Relaxed structures: Li3TbBi2

Films of Li3TbBi2 were cut with (10-10) or (11-20) faces. Each has the bulk's composition, and bare surfaces. The in-plane lattice was held at the bulk's, and all atoms relaxed.

The (10-10) surface of Li3TbBi2 (P-3m1), 8.0 Å film, spin-polarized, relaxed in PBEsol:
12
Lattice="4.625 0 0 0 7.2008 0 0 0 19.6755" pbc="T T F"
Li 0 0.931 6.25
Bi 0 5.398 6.589
Li 2.312 6.979 7.852
Tb 2.312 3.801 8.019
Bi 0 1.784 8.922
Li 0 6.108 9.293
Li 2.312 1.092 10.382
Bi 2.312 5.417 10.754
Tb 0 3.399 11.657
Li 0 0.222 11.824
Bi 2.312 1.803 13.086
Li 2.312 6.27 13.426

The (10-10) surface of Li3TbBi2 (P-3m1), 8.0 Å film, spin-polarized, relaxed in r2SCAN:
12
Lattice="4.6508 0 0 0 7.3364 0 0 0 19.6755" pbc="T T F"
Li 0 0.859 6.264
Bi 0 5.48 6.591
Li 2.325 7.065 7.826
Tb 2.325 3.896 8.031
Bi 0 1.813 8.904
Li 0 6.263 9.297
Li 2.325 1.073 10.378
Bi 2.325 5.524 10.772
Tb 0 3.441 11.645
Li 0 0.271 11.849
Bi 2.325 1.857 13.084
Li 2.325 6.477 13.412
